Relaxed structures: HfGeO4

Shear strain was applied to HfGeO4 between [001] and [100]. The strain is the decrease of the right angle between them, in hundredths of a radian. Indices refer to the conventional cell of the ordered crystal (Cmmm). Only the atoms relaxed in the strained cells.

HfGeO4 (Cmmm), relaxed in PBEsol (GPAW):
{"group": "Cmmm", "cell": {"a": 6.535, "b": 6.652, "c": 3.05}, "sites": [["Ge", "2a", 0, 0, 0], ["Hf", "2c", 0, 0.5, 0.5], ["O", "4g", 0.2097, 0.5, 0], ["O", "4j", 0, 0.1842, 0.5]]}

HfGeO4 (Cmmm), +1.8% shear strain between [001] and [100], relaxed in PBEsol (GPAW):
{"group": "C2/m", "cell": {"a": 6.535, "b": 6.652, "c": 3.05, "beta": 91.03}, "sites": [["Ge", "2a", 0, 0, 0], ["Hf", "2d", 0, 0.5, 0.5], ["O", "4h", 0, 0.1842, 0.5], ["O", "4i", 0.2097, 0.5, 0.0054]]}

HfGeO4 (Cmmm), +3.6% shear strain between [001] and [100], relaxed in PBEsol (GPAW):
{"group": "C2/m", "cell": {"a": 6.536, "b": 6.652, "c": 3.05, "beta": 92.06}, "sites": [["Ge", "2a", 0, 0, 0], ["Hf", "2d", 0, 0.5, 0.5], ["O", "4h", 0, 0.1843, 0.5], ["O", "4i", 0.2098, 0.5, 0.0108]]}

HfGeO4 (Cmmm), +5.4% shear strain between [001] and [100], relaxed in PBEsol (GPAW):
{"group": "C2/m", "cell": {"a": 6.537, "b": 6.652, "c": 3.051, "beta": 93.09}, "sites": [["Ge", "2a", 0, 0, 0], ["Hf", "2d", 0, 0.5, 0.5], ["O", "4h", 0, 0.1844, 0.5], ["O", "4i", 0.2098, 0.5, 0.0162]]}
